Relaxed structures: In2AlN3

In In2AlN3, every In atom was replaced by Sc or Ga. Each began in the structure of In2AlN3, and the atoms and the lattice relaxed within its symmetry.

Sc2AlN3 (Imm2), held on the lattice of In2AlN3, relaxed in PBEsol (VASP):
{"group": "Imm2", "cell": {"a": 3.359, "b": 10.157, "c": 4.787}, "sites": [["Al", "2a", 0, 0, 0.9974], ["N", "2b", 0, 0.5, 0.7214], ["N", "4d", 0, 0.1574, 0.7652], ["Sc", "4d", 0, 0.3356, 0.0004]]}
